Relaxed structures: KInS2

Films of KInS2 with (11-20) faces were cut to different thicknesses. Each has the bulk's composition, and bare surfaces. The in-plane lattice was held at the bulk's, and all atoms relaxed.

The (11-20) surface of KInS2 (R-3m), 3.9 Å film, relaxed in r2SCAN (VASP):
8
Lattice="7.6279 0.008 0 -2.0019 6.4535 0 0 0 14.9706" pbc="T T F"
K -1.001 3.227 6.28
S 1.889 1.232 6.381
S 3.737 5.23 6.381
In 3.814 0.004 7.426
In 2.813 3.231 7.545
S 4.738 2.003 8.59
S 0.888 4.459 8.59
K 0 0 8.691

The (11-20) surface of KInS2 (R-3m), 3.9 Å film, relaxed in PBE (VASP):
8
Lattice="7.682 0.0003 0 -2.0227 6.5206 0 0 0 14.9706" pbc="T T F"
K -1.011 3.26 6.302
S 1.902 1.244 6.374
S 3.758 5.277 6.374
In 3.841 0 7.427
In 2.83 3.26 7.543
S 4.769 2.017 8.596
S 0.89 4.504 8.596
K 0 0 8.669

The (11-20) surface of KInS2 (R-3m), 5.9 Å film, relaxed in r2SCAN (VASP):
12
Lattice="7.6279 0.008 0 -2.0019 6.4535 0 0 0 16.9413" pbc="T T F"
K -1.001 3.227 6.114
S 2.021 1.55 6.451
S 3.605 4.911 6.451
In 3.814 0.004 6.883
K 0 0 8.471
S 5.016 1.764 8.471
In 2.813 3.231 8.471
S 0.61 4.697 8.471
In 3.814 0.004 10.058
S 2.021 1.55 10.491
S 3.605 4.911 10.491
K -1.001 3.227 10.827

The (11-20) surface of KInS2 (R-3m), 5.9 Å film, relaxed in PBE (VASP):
12
Lattice="7.682 0.0003 0 -2.0227 6.5206 0 0 0 16.9413" pbc="T T F"
K -1.011 3.26 6.115
S 2.044 1.567 6.429
S 3.615 4.954 6.429
In 3.841 0 6.87
K 0 0 8.471
S 5.057 1.775 8.471
In 2.83 3.26 8.471
S 0.603 4.746 8.471
In 3.841 0 10.071
S 2.044 1.567 10.512
S 3.615 4.954 10.512
K -1.011 3.26 10.826

The (11-20) surface of KInS2 (R-3m), 7.9 Å film, relaxed in r2SCAN (VASP):
16
Lattice="7.6279 0.008 0 -2.0019 6.4535 0 0 0 18.9119" pbc="T T F"
K -1.001 3.227 5.856
S 1.956 1.258 6.041
S 3.67 5.204 6.041
In 3.814 0.004 7.136
In 2.813 3.231 7.292
S 4.81 2.022 8.239
S 0.816 4.44 8.239
K 0 0 8.279
K -1.001 3.227 10.633
S 1.817 1.213 10.673
S 3.809 5.249 10.673
In 3.814 0.004 11.62
In 2.813 3.231 11.776
S 4.671 1.977 12.871
S 0.955 4.485 12.871
K 0 0 13.056

The (11-20) surface of KInS2 (R-3m), 7.9 Å film, relaxed in PBE (VASP):
16
Lattice="7.682 0.0003 0 -2.0227 6.5206 0 0 0 18.9119" pbc="T T F"
K -1.011 3.26 5.789
S 1.953 1.254 5.953
S 3.706 5.267 5.953
In 3.841 0 7.047
In 2.83 3.26 7.168
S 4.836 2.046 8.144
S 0.824 4.475 8.144
K 0 0 8.26
K -1.011 3.26 10.652
S 1.835 1.214 10.768
S 3.824 5.307 10.768
In 3.841 0 11.744
In 2.83 3.26 11.865
S 4.718 2.007 12.959
S 0.942 4.514 12.959
K 0 0 13.123
